Relaxed structures: Al2PSb

A uniaxial stress strained Al2PSb along [100]. Positive strain is tensile. Indices refer to the conventional cell of the ordered crystal (I-42d). The atoms and the rest of the lattice relaxed, so that the only stress is the imposed one.

Al2PSb (I-42d), relaxed in HSE06 (VASP):
{"group": "I-42d", "cell": {"a": 5.82, "c": 11.549}, "sites": [["Al", "8d", 0.2119, 0.75, 0.625], ["P", "4b", 0, 0, 0.5], ["Sb", "4a", 0, 0, 0]]}

Al2PSb (I-42d), relaxed in PBEsol (VASP):
{"group": "I-42d", "cell": {"a": 5.82, "c": 11.54}, "sites": [["Al", "8d", 0.2109, 0.75, 0.625], ["P", "4b", 0, 0, 0.5], ["Sb", "4a", 0, 0, 0]]}

Al2PSb (I-42d), -0.8% uniaxial strain along [100], relaxed in HSE06 (VASP):
{"group": "I2_12_12_1", "cell": {"a": 5.774, "b": 5.835, "c": 11.581}, "sites": [["Al", "4a", 0.2117, 0, 0.25], ["Al", "4b", 0.25, 0.4619, 0], ["P", "4c", 0, 0.25, 0.125], ["Sb", "4c", 0, 0.25, 0.6249]]}

Al2PSb (I-42d), -0.8% uniaxial strain along [100], relaxed in PBEsol (VASP):
{"group": "I2_12_12_1", "cell": {"a": 5.774, "b": 5.835, "c": 11.573}, "sites": [["Al", "4a", 0.2108, 0, 0.25], ["Al", "4b", 0.25, 0.4609, 0], ["P", "4c", 0, 0.25, 0.1251], ["Sb", "4c", 0, 0.25, 0.6249]]}

Al2PSb (I-42d), -0.8% uniaxial strain along [100], relaxed in r2SCAN (VASP):
{"group": "I2_12_12_1", "cell": {"a": 5.782, "b": 5.843, "c": 11.595}, "sites": [["Al", "4a", 0.2112, 0, 0.25], ["Al", "4b", 0.25, 0.4614, 0], ["P", "4c", 0, 0.25, 0.125], ["Sb", "4c", 0, 0.25, 0.6249]]}

Al2PSb (I-42d), -1.6% uniaxial strain along [100], relaxed in HSE06 (VASP):
{"group": "I2_12_12_1", "cell": {"a": 5.727, "b": 5.85, "c": 11.613}, "sites": [["Al", "4a", 0.2115, 0, 0.25], ["Al", "4b", 0.25, 0.4618, 0], ["P", "4c", 0, 0.25, 0.1251], ["Sb", "4c", 0, 0.25, 0.6249]]}

Al2PSb (I-42d), -1.6% uniaxial strain along [100], relaxed in PBEsol (VASP):
{"group": "I2_12_12_1", "cell": {"a": 5.727, "b": 5.851, "c": 11.607}, "sites": [["Al", "4a", 0.2106, 0, 0.25], ["Al", "4b", 0.25, 0.4609, 0], ["P", "4c", 0, 0.25, 0.1251], ["Sb", "4c", 0, 0.25, 0.6248]]}

Al2PSb (I-42d), -1.6% uniaxial strain along [100], relaxed in r2SCAN (VASP):
{"group": "I2_12_12_1", "cell": {"a": 5.735, "b": 5.858, "c": 11.627}, "sites": [["Al", "4a", 0.2111, 0, 0.25], ["Al", "4b", 0.25, 0.4613, 0], ["P", "4c", 0, 0.25, 0.1251], ["Sb", "4c", 0, 0.25, 0.6249]]}

Al2PSb (I-42d), -2.4% uniaxial strain along [100], relaxed in HSE06 (VASP):
{"group": "I2_12_12_1", "cell": {"a": 5.68, "b": 5.865, "c": 11.646}, "sites": [["Al", "4a", 0.2114, 0, 0.25], ["Al", "4b", 0.25, 0.4618, 0], ["P", "4c", 0, 0.25, 0.1251], ["Sb", "4c", 0, 0.25, 0.6248]]}

Al2PSb (I-42d), -2.4% uniaxial strain along [100], relaxed in PBEsol (VASP):
{"group": "I2_12_12_1", "cell": {"a": 5.68, "b": 5.866, "c": 11.641}, "sites": [["Al", "4a", 0.2104, 0, 0.25], ["Al", "4b", 0.25, 0.4609, 0], ["P", "4c", 0, 0.25, 0.1252], ["Sb", "4c", 0, 0.25, 0.6248]]}

Al2PSb (I-42d), -2.4% uniaxial strain along [100], relaxed in r2SCAN (VASP):
{"group": "I2_12_12_1", "cell": {"a": 5.689, "b": 5.873, "c": 11.66}, "sites": [["Al", "4a", 0.2109, 0, 0.25], ["Al", "4b", 0.25, 0.4613, 0], ["P", "4c", 0, 0.25, 0.1251], ["Sb", "4c", 0, 0.25, 0.6248]]}

Al2PSb (I-42d), -2.4% uniaxial strain along [100], other dimensions held, relaxed in HSE06 (VASP):
{"group": "I2_12_12_1", "cell": {"a": 5.68, "b": 5.82, "c": 11.549}, "sites": [["Al", "4a", 0.2112, 0, 0.25], ["Al", "4b", 0.25, 0.4616, 0], ["P", "4c", 0, 0.25, 0.1251], ["Sb", "4c", 0, 0.25, 0.6248]]}

Al2PSb (I-42d), -2.4% uniaxial strain along [100], other dimensions held, relaxed in PBEsol (VASP):
{"group": "I2_12_12_1", "cell": {"a": 5.68, "b": 5.82, "c": 11.54}, "sites": [["Al", "4a", 0.2103, 0, 0.25], ["Al", "4b", 0.25, 0.4607, 0], ["P", "4c", 0, 0.25, 0.1251], ["Sb", "4c", 0, 0.25, 0.6248]]}

Al2PSb (I-42d), -2.4% uniaxial strain along [100], other dimensions held, relaxed in r2SCAN (VASP):
{"group": "I2_12_12_1", "cell": {"a": 5.689, "b": 5.829, "c": 11.564}, "sites": [["Al", "4a", 0.2108, 0, 0.25], ["Al", "4b", 0.25, 0.4611, 0], ["P", "4c", 0, 0.25, 0.1251], ["Sb", "4c", 0, 0.25, 0.6248]]}
